Relaxed structures: GaAlO3

In GaAlO3, one Al atom in 8 was replaced by Si, Ge or Zr. All runs used one cell of 40 atoms, in which the atoms and the lattice relaxed.

Si substituting for Al in GaAlO3 (R32), 1 in 8, relaxed in PBE (VASP):
{"group": "R3", "cell": {"a": 9.936, "c": 13.374}, "sites": [["Al", "3a", 0, 0, 0.1063], ["Al", "9b", 0.1657, 0.335, 0.4368], ["Al", "9b", 0.1672, 0.8325, 0.2299], ["Ga", "3a", 0, 0, 0.3958], ["Ga", "3a", 0, 0, 0.6056], ["Ga", "9b", 0.1664, 0.3359, 0.7255], ["Ga", "9b", 0.168, 0.831, 0.939], ["O", "9b", 0.0019, 0.8402, 0.5004], ["O", "9b", 0.0021, 0.8419, 0.8375], ["O", "9b", 0.0031, 0.1427, 0.9965], ["O", "9b", 0.0099, 0.3359, 0.8316], ["O", "9b", 0.0219, 0.1877, 0.3331], ["O", "9b", 0.022, 0.687, 0.3348], ["O", "9b", 0.1657, 0.6748, 0.8329], ["O", "9b", 0.1659, 0.4789, 0.333], ["Si", "3a", 0, 0, 0.8991]]}

Ge substituting for Al in GaAlO3 (R32), 1 in 8, relaxed in PBE (VASP):
{"group": "R3", "cell": {"a": 9.953, "c": 13.466}, "sites": [["Al", "3a", 0, 0, 0.1048], ["Al", "9b", 0.0045, 0.501, 0.1018], ["Al", "9b", 0.1665, 0.8325, 0.2296], ["Ga", "3a", 0, 0, 0.3962], ["Ga", "3a", 0, 0, 0.6052], ["Ga", "9b", 0.1656, 0.8321, 0.7273], ["Ga", "9b", 0.1683, 0.338, 0.938], ["Ge", "3a", 0, 0, 0.8912], ["O", "9b", 0.0012, 0.647, 0.9985], ["O", "9b", 0.0016, 0.3411, 0.5018], ["O", "9b", 0.0035, 0.1522, 0.004], ["O", "9b", 0.0088, 0.8226, 0.8305], ["O", "9b", 0.0215, 0.1867, 0.3341], ["O", "9b", 0.1582, 0.1573, 0.4999], ["O", "9b", 0.1675, 0.4798, 0.3343], ["O", "9b", 0.1677, 0.6735, 0.8344]]}

Zr substituting for Al in GaAlO3 (R32), 1 in 8, relaxed in PBE (VASP):
{"group": "R3", "cell": {"a": 10.041, "c": 13.542}, "sites": [["Al", "3a", 0, 0, 0.1078], ["Al", "9b", 0.0074, 0.5027, 0.1006], ["Al", "9b", 0.1675, 0.8321, 0.2289], ["Ga", "3a", 0, 0, 0.3979], ["Ga", "3a", 0, 0, 0.606], ["Ga", "9b", 0.1672, 0.8316, 0.7268], ["Ga", "9b", 0.172, 0.3448, 0.9409], ["O", "9b", 0.0001, 0.6457, 0.9982], ["O", "9b", 0.002, 0.3417, 0.5015], ["O", "9b", 0.0048, 0.8171, 0.8295], ["O", "9b", 0.0061, 0.153, 0.0045], ["O", "9b", 0.0242, 0.1868, 0.3342], ["O", "9b", 0.1587, 0.1568, 0.4994], ["O", "9b", 0.1665, 0.4794, 0.3346], ["O", "9b", 0.1676, 0.673, 0.8346], ["Zr", "3a", 0, 0, 0.8873]]}
